Relaxed structures: H2PbAlO2F3

In H2PbAlO2F3, one O atom in 8 (3-fold site) was replaced by N or S. All runs used one cell of 36 atoms, in which the atoms and the lattice relaxed.

H2PbAlO2F3 (P-1), relaxed in r2SCAN+rVV10:
{"group": "P-1", "cell": {"a": 5.046, "b": 6.155, "c": 6.784, "alpha": 104.52, "beta": 90.45, "gamma": 107.58}, "sites": [["Al", "2i", 0.1622, 0.1884, 0.6726], ["F", "2i", 0.2015, 0.4966, 0.773], ["F", "2i", 0.4234, 0.2004, 0.8626], ["F", "2i", 0.4389, 0.2591, 0.5071], ["H", "2i", 0.2669, 0.8117, 0.5286], ["H", "2i", 0.2736, 0.8577, 0.1435], ["O", "2i", 0.0976, 0.8575, 0.5501], ["O", "2i", 0.0997, 0.8963, 0.1417], ["Pb", "2i", 0.2034, 0.3164, 0.1913]]}

H2PbAlO2F3 (P-1), relaxed in HISS:
{"group": "P-1", "cell": {"a": 5.037, "b": 6.344, "c": 6.813, "alpha": 104.6, "beta": 90.64, "gamma": 107.43}, "sites": [["Al", "2i", 0.1604, 0.1868, 0.6723], ["F", "2i", 0.1826, 0.4813, 0.7666], ["F", "2i", 0.424, 0.2065, 0.8634], ["F", "2i", 0.4364, 0.2587, 0.5094], ["H", "2i", 0.2681, 0.8203, 0.5294], ["H", "2i", 0.2701, 0.8582, 0.1443], ["O", "2i", 0.1003, 0.8995, 0.1431], ["O", "2i", 0.1023, 0.8668, 0.5522], ["Pb", "2i", 0.2007, 0.3048, 0.1919]]}

N substituting for O (3-fold site) in H2PbAlO2F3 (P-1), 1 in 8, spin-polarized, relaxed in HSE06:
36
Lattice="3.1444 6.0958 0.0183 2.0047 -4.2759 -6.622 -5.0012 1.8489 -6.6059" pbc="T T T"
Pb -2.632 -0.895 -11.924
Al -0.277 1.908 -11.05
O -0.673 3.621 -10.267
H -1.606 3.842 -10.099
F -1.491 1.091 -10.016
F -1.346 -1.772 -9.879
H 1.844 1.63 -9.704
H -3.235 1.404 -9.601
O 0.908 1.86 -9.559
Al 0.54 3.583 -8.777
F 2.011 -0.886 -8.167
F 0.037 5.198 -8.187
Pb -0.332 0.336 -7.883
H 0.348 -3.106 -7.569
O -0.623 2.709 -7.563
O 1.284 -3.374 -7.537
H -1.555 2.98 -7.55
F 1.823 3.385 -7.522
F -3.263 3.467 -7.429
F 3.423 0.256 -5.725
F -1.71 0.364 -5.712
O 0.763 0.942 -5.664
H -0.222 6.857 -5.659
O -1.166 7.1 -5.661
H 1.694 0.67 -5.637
Pb 0.507 3.333 -5.316
F -0.035 -1.541 -5.141
F -1.755 4.614 -5.098
Al -0.436 0.079 -4.461
O -0.733 1.834 -3.645
H -1.662 2.083 -3.503
F 1.444 5.45 -3.36
F 1.754 2.464 -3.213
N 0.865 0.03 -2.996
Al 0.472 1.759 -2.124
Pb 2.691 4.612 -1.18

N substituting for O (3-fold site) in H2PbAlO2F3 (P-1), 1 in 8, spin-polarized, relaxed in PBEsol:
36
Lattice="3.0654 5.9888 0.0255 1.9895 -4.2276 -6.5587 -4.9573 1.8514 -6.5557" pbc="T T T"
Pb -2.607 -0.797 -11.811
Al -0.314 1.879 -10.977
O -0.706 3.594 -10.192
H -1.663 3.822 -10.027
F -1.552 1.075 -9.934
F -1.284 -1.721 -9.797
H 1.818 1.555 -9.619
H -3.204 1.408 -9.518
O 0.863 1.814 -9.479
Al 0.49 3.526 -8.698
F 1.997 -0.832 -8.098
F 0.023 5.161 -8.09
Pb -0.334 0.299 -7.821
O -0.668 2.671 -7.479
H -1.62 2.954 -7.46
O 1.24 -3.293 -7.414
H 0.279 -3.034 -7.436
F 1.787 3.334 -7.435
F -3.217 3.462 -7.359
F 3.343 0.217 -5.711
F -1.723 0.322 -5.671
H -3.273 0.757 -5.663
O -1.171 7.005 -5.652
H 1.714 0.637 -5.603
O 0.758 0.901 -5.607
Pb 0.45 3.299 -5.268
F -0.044 -1.582 -5.089
F -1.802 4.506 -5.064
Al -0.436 0.053 -4.402
O -0.755 1.807 -3.609
H -1.706 2.065 -3.464
F 1.312 5.319 -3.319
F 1.75 2.396 -3.203
N 0.798 -0.049 -2.887
Al 0.447 1.741 -2.094
Pb 2.748 4.621 -1.23

N substituting for O (3-fold site) in H2PbAlO2F3 (P-1), 1 in 8, spin-polarized, relaxed in r2SCAN:
36
Lattice="3.1415 5.9481 0.01 2.0031 -4.1636 -6.5846 -5.0137 1.8218 -6.5874" pbc="T T T"
Pb -2.634 -0.789 -11.872
Al -0.297 1.878 -11.016
O -0.68 3.589 -10.225
H -1.619 3.805 -10.069
F -1.516 1.083 -9.966
F -1.343 -1.7 -9.838
H 1.832 1.574 -9.668
H -3.258 1.341 -9.543
O 0.891 1.801 -9.535
Al 0.53 3.518 -8.745
F 2.058 -0.784 -8.114
F 0.075 5.145 -8.132
Pb -0.349 0.286 -7.857
O 1.278 -3.261 -7.492
H 0.336 -3.005 -7.517
O -0.64 2.661 -7.538
H -1.579 2.922 -7.523
F 1.815 3.298 -7.494
F -3.265 3.411 -7.412
F 3.41 0.273 -5.699
F -1.714 0.368 -5.692
H -0.227 6.702 -5.658
O -1.175 6.936 -5.657
H 1.702 0.67 -5.616
O 0.764 0.924 -5.639
Pb 0.495 3.315 -5.307
F -0.068 -1.552 -5.14
F -1.834 4.452 -5.114
Al -0.436 0.075 -4.443
O -0.735 1.824 -3.624
H -1.67 2.068 -3.493
F 1.43 5.308 -3.351
F 1.758 2.419 -3.216
N 0.854 -0.005 -2.978
Al 0.472 1.729 -2.118
Pb 2.68 4.46 -1.2

N substituting for O (3-fold site) in H2PbAlO2F3 (P-1), 1 in 8, spin-polarized, relaxed in r2SCAN+rVV10:
36
Lattice="3.1553 5.8545 0.0149 1.9754 -4.0845 -6.5459 -5.0127 1.7761 -6.562" pbc="T T T"
Pb -2.657 -0.75 -11.819
Al -0.318 1.849 -10.962
O -0.682 3.56 -10.165
H -1.626 3.767 -10.016
F -1.537 1.073 -9.903
F -1.355 -1.678 -9.795
H 1.82 1.526 -9.62
H -3.269 1.265 -9.488
O 0.874 1.745 -9.495
Al 0.529 3.457 -8.698
F 2.076 -0.727 -8.05
F 0.115 5.083 -8.057
Pb -0.354 0.252 -7.815
H 0.304 -2.948 -7.469
O -0.648 2.615 -7.496
H -1.592 2.861 -7.485
F 1.813 3.203 -7.455
O 1.252 -3.187 -7.444
F -3.254 3.317 -7.386
F 3.39 0.318 -5.662
F -1.722 0.388 -5.663
H -3.362 0.735 -5.649
H 1.704 0.671 -5.586
O 0.759 0.906 -5.611
O -1.159 6.81 -5.636
Pb 0.481 3.284 -5.289
F -0.109 -1.556 -5.135
F -1.874 4.337 -5.114
Al -0.446 0.07 -4.421
O -0.732 1.816 -3.598
H -1.673 2.049 -3.473
F 1.43 5.223 -3.324
F 1.763 2.376 -3.212
N 0.84 -0.039 -2.959
Al 0.478 1.703 -2.108
Pb 2.7 4.377 -1.194

N substituting for O (3-fold site) in H2PbAlO2F3 (P-1), 1 in 8, spin-polarized, relaxed in HISS:
36
Lattice="3.1352 6.028 0.0127 2.0048 -4.2254 -6.5929 -4.9915 1.8368 -6.5801" pbc="T T T"
Pb -2.613 -0.869 -11.878
Al -0.281 1.895 -11.005
O -0.67 3.599 -10.222
H -1.597 3.825 -10.061
F -1.488 1.085 -9.967
F -1.34 -1.745 -9.84
H 1.836 1.606 -9.668
H -3.228 1.381 -9.56
O 0.906 1.835 -9.529
Al 0.54 3.548 -8.744
F 2.033 -0.856 -8.118
F 0.052 5.159 -8.148
Pb -0.339 0.327 -7.848
O 1.291 -3.337 -7.513
H 0.362 -3.069 -7.536
O -0.622 2.681 -7.54
H -1.549 2.949 -7.521
F 1.82 3.339 -7.496
F -3.251 3.432 -7.407
F 3.408 0.265 -5.694
F -1.705 0.377 -5.688
H 1.687 0.675 -5.619
O 0.762 0.946 -5.643
H -0.234 6.786 -5.644
O -1.172 7.026 -5.64
Pb 0.513 3.315 -5.301
F -0.042 -1.526 -5.134
F -1.784 4.553 -5.093
Al -0.431 0.088 -4.446
O -0.728 1.829 -3.624
H -1.652 2.079 -3.492
F 1.447 5.393 -3.349
F 1.75 2.455 -3.204
N 0.872 0.026 -2.995
Al 0.474 1.741 -2.121
Pb 2.656 4.534 -1.177
